Relaxed structures: CoSbS

In CoSbS, every Co atom was replaced by Rh or Ir. Each began in the structure of CoSbS, and the atoms and the lattice relaxed within its symmetry.

CoSbS (P213), relaxed in r2SCAN:
{"group": "P2_13", "cell": {"a": 5.832}, "sites": [["Co", "4a", 0.0171, 0.0171, 0.0171], ["S", "4a", 0.1216, 0.8784, 0.3784], ["Sb", "4a", 0.1266, 0.6266, 0.8734]]}

RhSbS (P213), relaxed in r2SCAN:
{"group": "P2_13", "cell": {"a": 6.069}, "sites": [["Rh", "4a", 0.0111, 0.0111, 0.0111], ["S", "4a", 0.1175, 0.8825, 0.3825], ["Sb", "4a", 0.1204, 0.6204, 0.8796]]}

IrSbS (P213), relaxed in r2SCAN:
{"group": "P2_13", "cell": {"a": 6.073}, "sites": [["Ir", "4a", 0.0119, 0.0119, 0.0119], ["S", "4a", 0.1165, 0.8835, 0.3835], ["Sb", "4a", 0.1221, 0.6221, 0.8779]]}

IrSbS (P213), held on the lattice of CoSbS, relaxed in r2SCAN:
{"group": "P2_13", "cell": {"a": 5.832}, "sites": [["Ir", "4a", 0.017, 0.017, 0.017], ["S", "4a", 0.1164, 0.8836, 0.3836], ["Sb", "4a", 0.1236, 0.6236, 0.8764]]}

IrSbS (P213), held on the lattice of CoSbS, relaxed in PBEsol:
{"group": "P2_13", "cell": {"a": 5.756}, "sites": [["Ir", "4a", 0.0204, 0.0204, 0.0204], ["S", "4a", 0.1164, 0.8836, 0.3836], ["Sb", "4a", 0.1255, 0.6255, 0.8745]]}
